Relaxed structures: GaN

The crystal structure of GaN was changed from wurtzite to rocksalt, NiAs type or WC type. The composition was held, and the atoms and the lattice relaxed within each structure's symmetry.

GaN (Fm-3m), relaxed in PBEsol (GPAW):
{"group": "Fm-3m", "cell": {"a": 4.247}, "sites": [["Ga", "4b", 0, 0, 0.5], ["N", "4a", 0, 0, 0]]}

GaN (P63/mmc), unstable to distortion according to a learned potential, relaxed in PBEsol (GPAW):
{"group": "P6_3/mmc", "cell": {"a": 2.986, "c": 5.082}, "sites": [["Ga", "2a", 0, 0, 0], ["N", "2c", "1/3", "2/3", 0.25]]}

GaN (P63/mmc), unstable to distortion according to a learned potential, relaxed in SCAN (VASP):
{"group": "P6_3/mmc", "cell": {"a": 2.97, "c": 5.03}, "sites": [["Ga", "2a", 0, 0, 0], ["N", "2c", "1/3", "2/3", 0.25]]}

GaN (P-6m2), unstable to distortion according to a learned potential, relaxed in PBEsol (GPAW):
{"group": "P-6m2", "cell": {"a": 2.956, "c": 2.673}, "sites": [["Ga", "1a", 0, 0, 0], ["N", "1d", "1/3", "2/3", 0.5]]}

GaN (P-6m2), unstable to distortion according to a learned potential, relaxed in SCAN (VASP):
{"group": "P-6m2", "cell": {"a": 2.937, "c": 2.647}, "sites": [["Ga", "1a", 0, 0, 0], ["N", "1d", "1/3", "2/3", 0.5]]}
